Magnetic moments of Ca2MnNbO6 (P21/c)

The starting structure is that of Ca2NiWO6 (P21/c), with Ni replaced by Mn, and W replaced by Nb.

Method
VASP relaxed the atoms and the lattice in PBE+U, with PBE PAW potentials (O, Ca_pv, Mn_pv, Nb_pv), a 520 eV cutoff, Gaussian smearing of 0.05 eV, U = 3.9 eV on Mn d and 5×4×3 k-points along the computed cell's own vectors. r2SCAN was run once at that geometry, with no U, from the same starting spins. The spins are collinear and spin–orbit coupling is left out, so no moment has an orbital part. An atom's moment is the part within a sphere round it, so the atoms' moments needn't add up to the cell's. In a test, such moments on V to Ni lay typically 0.2 to 0.4 μB from measured ordered moments. In a test, a search of spin orders like the one below ended with antiparallel spins for three in four known antiferromagnets, and with parallel ones for seven in eight ferromagnets.

Computing times, on virtual CPUs of a shared server
Method | k-points | Work | Runs | Total CPU time
PBE+U (VASP) | 5×4×3 | 1 cell of 20 atoms, relaxed | 3 | 55 min
r2SCAN (VASP) | 5×4×3 | 1 cell of 20 atoms, fixed geometry | 1 | 37 min
A total includes any relaxation, mostly from another method's geometry, and further runs for band edges, spin states, other properties or references, whose cells and meshes can differ.

The PBE+U formation energy is against the pure elements, each relaxed by the same method but with no U on Mn. It includes the fitted corrections of Wang et al. (2021) that the Materials Project uses: −0.687 eV for each O and −1.668 eV for each Mn. In a test on known compounds, such values lay typically 0.05 eV per atom from measured enthalpies, and over 0.18 in one case of ten. It doesn't show whether the crystal is stable against other compounds.

Structure
The crystal is monoclinic, P21/c (No. 14), with a = 5.537 Å, b = 5.717 Å, c = 9.395 Å, β = 125.6°. These and the sites are of the conventional cell, and the computed one has 20 atoms.

Element | Site | Position | Spin moment in PBE+U (μB) | Spin moment in r2SCAN (μB)
O | 4e | 0.8552, 0.2089, 0.0485 | 0.01 | 0.02
O | 4e | 0.2462, 0.1942, 0.4522 | 0.02 | 0.03
O | 4e | 0.6506, 0.0304, 0.2426 | −0.03 | −0.01
Ca | 4e | 0.2402, 0.9465, 0.2503 | 0.00 | 0.00
Mn | 2b | 1/2, 0, 0 | 3.84 | 3.70
Nb | 2c | 0, 0, 1/2 | 0.06 | 0.08

Results
Net spin moment of the 20-atom cell: PBE+U gives 8.00 μB, r2SCAN gives 8.00 μB
Formation energy: PBE+U gives −3.013 eV/atom
Volume: PBE+U gives 12.09 Å³ per atom

In PBE+U the state given has parallel spins, and a gap at the computed k-points. Its spins started with sizes of 5 μB on Mn and 0.6 μB on Nb. The crystal was first relaxed from a start with parallel spins, and one other pattern of signs was then tried at that geometry. The first state is the one given. The other had antiparallel spins that cancel, and lay 1 meV per atom of Mn above it. So small a difference leaves the true order open. The relaxation kept the symmetry of the atoms and their starting spins. Any distortions of under 0.02 Å were then averaged out.